Sn9Si7 (Cmm2)

The starting structure is that of GeSi7 (P-43m), with Ge replaced by Sn and half of the Si replaced by Sn in one ordered arrangement.

How was it computed?
Structure relaxed by PBEsol in the program GPAW. Relaxed separately: the machine-learned potential PET-OMAD-S.

Computing times, on virtual CPUs of a shared server
Method | k-points | One run
PBEsol (GPAW) | 5×3×5 | 3.9 min on 8 CPUs
r2SCAN (VASP) | 5×3×5 | not given
PET-OMAD-S | n/a | under 1 s on 1 CPU
One run is the wall time to compute the 16-atom cell from scratch, at fixed geometry with those k-points, plus any analysis of its bands, orbitals and charges, which differs between methods.

The density of states is a broadened average over interpolated bands, and can be 20% or more from the value at the Fermi level itself.

What does the calculation predict?
Property | PBEsol | PET-OMAD-S
Formation energy (eV/atom) | 0.129 | 0.125
Bulk modulus (GPa) | n/a | 55
Density of states within 0.4 eV of E_F (states/eV per atom) | 0.08 | n/a

The tight-binding model GFN1-xTB has no result, as it failed a test of convergence.

What is known of its stability?
At 0 K, PET-OMAD-S finds no imaginary vibration in a supercell of 64 atoms. In PBEsol it is unstable against its elements.

Where are the atoms?
data_Sn9Si7
_symmetry_space_group_name_H-M 'Cmm2'
_symmetry_Int_Tables_number 35
_cell_length_a 8.54
_cell_length_b 8.542
_cell_length_c 12.128
_cell_angle_alpha 90
_cell_angle_beta 90
_cell_angle_gamma 90
loop_
_atom_site_label
_atom_site_fract_x
_atom_site_fract_y
_atom_site_fract_z
Si1 0 0.2352 0.866
Si2 0 0 0.7554
Si3 0.2346 0 0.6441
Si4 0.2517 0 0.1119
Sn1 0.25 0.25 0.9889
Sn2 0 0.5 0.7549
Sn3 0 0.2529 0.378
Sn4 0.25 0.25 0.5221
Sn5 0 0 0.2344
Sn6 0 0.5 0.2333